Sc5PdNi4 (P4/mmm)

The starting structure is a calculated one from the Alexandria database (agm003644312).

We optimised the atoms and lattice with plane-wave r2SCAN in our DFT code, keeping the symmetry. We then ran the hybrid HSE06 (our DFT code) on the result. For comparison we relaxed it with PBEsol (our DFT code) and the machine-learned potential SevenNet-0.

Computing times, on virtual CPUs of a shared AMD EPYC server
Method | k-points | One run
r2SCAN (our DFT code) | 10×10×2 | 73 s on 1 CPU
r2SCAN (VASP) | 10×10×2 | not given
PBEsol (our DFT code) | 10×10×2 | 47 s on 1 CPU
r2SCAN+rVV10 (our DFT code) | 10×10×2 | 50 s on 1 CPU
HSE06 (our DFT code) | 10×10×2 | 2.7 min on 6 CPUs
SevenNet-0 | n/a | under 1 s on 1 CPU
One run is the wall time to compute the 10-atom cell from scratch, at fixed geometry with those k-points, plus any analysis of its bands, orbitals and charges, which differs between methods.

The properties listed below are for a state with no moment on Ni. HSE06 tends to make a metal's bands too wide and its moments too large, so a GGA is often nearer to measurement. The density of states is a broadened average over interpolated bands, and can be 20% or more from the value at the Fermi level itself.

Formation energy (eV/atom): r2SCAN gives −0.566, PBEsol gives −0.572, SevenNet-0 gives −0.600
Volume per atom (Å³): r2SCAN gives 16.05, PBEsol gives 15.67, SevenNet-0 gives 16.33
Bulk modulus (GPa): PBEsol gives 120, SevenNet-0 gives 107
Density of states at E_F (states/eV per atom): r2SCAN gives 0.64, HSE06 gives 0.52, PBEsol gives 0.67
Highest phonon at Γ (cm⁻¹): PBEsol gives 295, SevenNet-0 gives 214

It has no band gap in r2SCAN, and the states at the Fermi level are mainly Sc d and Ni d. It has none in HSE06 either.

At 0 K, PBEsol finds no imaginary vibration at the zone centre, though SevenNet-0 finds it unstable, with imaginary vibration in a supercell of 40 atoms (down to 30i cm⁻¹).

{"space_group": "P4/mmm (No. 123)", "abc_angstrom": [3.174, 3.174, 15.933], "angles": [90, 90, 90], "sites": [["Sc", "1a", 0, 0, 0], ["Sc", "2g", 0, 0, 0.1958], ["Sc", "2g", 0, 0, 0.3909], ["Ni", "2h", 0.5, 0.5, 0.0974], ["Ni", "2h", 0.5, 0.5, 0.2939], ["Pd", "1d", 0.5, 0.5, 0.5]]}